Relaxed structures: FePd

Films of FePd with (11-20) faces were cut to different thicknesses. Each has the bulk's composition, and bare surfaces. Indices refer to the conventional cell of the ordered crystal (R-3m). On the cubic axes of the simpler crystal in which Fe and Pd aren't told apart, (11-20) is of the type {110}. The in-plane lattice was held at the bulk's, and all atoms relaxed.

The (11-20) surface of FePd (R-3m), 8.1 Å film, spin-polarized, relaxed in PBE (VASP):
12
Lattice="4.6256 0.0005 0 -1.5947 4.4249 0 0 0 19.7889" pbc="T T F"
Pd 2.313 0 6.481
Fe -0.797 2.212 6.78
Pd 1.515 2.213 7.808
Fe 0 0 7.873
Pd 2.313 0 9.209
Fe -0.797 2.212 9.214
Fe 0 0 10.575
Pd 1.515 2.213 10.58
Fe -0.797 2.212 11.916
Pd 2.313 0 11.981
Fe 0 0 13.009
Pd 1.515 2.213 13.308
